Magnetic moments of Sm2Co3Al9 (Cmcm)

The starting structure is Materials Project mp-1208953.

Method
VASP relaxed the atoms and the lattice in PBE, with PBE PAW potentials (Al, Co, Sm_3), a 520 eV cutoff, Gaussian smearing of 0.1 eV and 4×4×3 k-points along the computed cell's own vectors. The spins are collinear and spin–orbit coupling is left out, so no moment has an orbital part. An atom's moment is the part within a sphere round it, so the atoms' moments needn't add up to the cell's.

Computing times, on virtual CPUs of a shared server
Method | k-points | Work | Runs | Total CPU time
PBE (VASP) | 4×4×3 | 1 cell of 28 atoms, relaxed | 4 | 2.2 h
A total includes any relaxation, mostly from another method's geometry, and further runs for band edges, spin states, other properties or references, whose cells and meshes can differ.

The 4f electrons of Sm are frozen in the core, as in Sm³⁺, so no computed moment includes theirs. By Hund's rules the free ion has 0.71 μB, from spin and orbit together, and a crystal's field can lower that. The PBE formation energy is against the pure elements, each relaxed by the same method, and has no fitted corrections. In a test on known compounds, such values lay typically 0.05 eV per atom from measured enthalpies, and over 0.18 in one case of ten. It doesn't show whether the crystal is stable against other compounds.

Structure
The crystal is orthorhombic (Cmcm). Its 28-atom cell in JSON:
{"lattice_angstrom": [[6.4036, -3.7547, 0.0], [6.4036, 3.7547, 0.0], [0.0, 0.0, 9.4181]], "species": ["Al", "Al", "Al", "Al", "Al", "Al", "Al", "Al", "Al", "Al", "Al", "Al", "Al", "Al", "Al", "Al", "Al", "Al", "Co", "Co", "Co", "Co", "Co", "Co", "Sm", "Sm", "Sm", "Sm"], "fractional": [[0.8732, 0.1268, 0.25], [0.1268, 0.8732, 0.75], [0.6649, 0.9993, 0.0701], [0.3352, 0.0007, 0.9299], [0.3352, 0.0007, 0.5701], [0.0007, 0.3352, 0.4299], [0.6649, 0.9993, 0.4299], [0.9993, 0.6649, 0.5701], [0.9993, 0.6649, 0.9299], [0.0007, 0.3352, 0.0701], [0.667, 0.333, 0.5401], [0.333, 0.667, 0.4599], [0.333, 0.667, 0.0401], [0.667, 0.333, 0.9599], [0.4483, 0.3385, 0.25], [0.5517, 0.6615, 0.75], [0.6615, 0.5517, 0.25], [0.3385, 0.4483, 0.75], [0.6704, 0.6704, 0.0], [0.3296, 0.3296, 0.0], [0.3296, 0.3296, 0.5], [0.6704, 0.6704, 0.5], [0.0, 0.0, 0.0], [0.0, 0.0, 0.5], [0.3283, 0.9935, 0.25], [0.6717, 0.0065, 0.75], [0.0065, 0.6717, 0.25], [0.9935, 0.3283, 0.75]]}

Spin moments in μB, without the 4f electrons of Sm, in the same order of atoms:
PBE: 0.00 0.00 0.00 0.00 0.00 0.00 0.00 0.00 0.00 0.00 0.00 0.00 0.00 0.00 0.00 0.00 0.00 0.00 0.00 0.00 0.00 0.00 0.00 0.00 0.00 0.00 0.00 0.00

Results
Property | Method and value
Net spin moment of the 28-atom cell, without the 4f electrons of Sm | PBE gives 0.00 μB
Formation energy | PBE gives −0.539 eV/atom
Volume | PBE gives 16.17 Å³ per atom

In PBE the state given has no atom with a moment of 0.1 μB or more, and no gap or one of under 0.1 eV. Its spins started with sizes of 2.5 μB on Co. The crystal was first relaxed from a start with parallel spins, and two other patterns of signs were then tried at that geometry. Both ended with much the same moments as the first. An order that wasn't tried may lie lower. The relaxation kept the symmetry of the atoms and their starting spins. Any distortions of under 0.02 Å were then averaged out.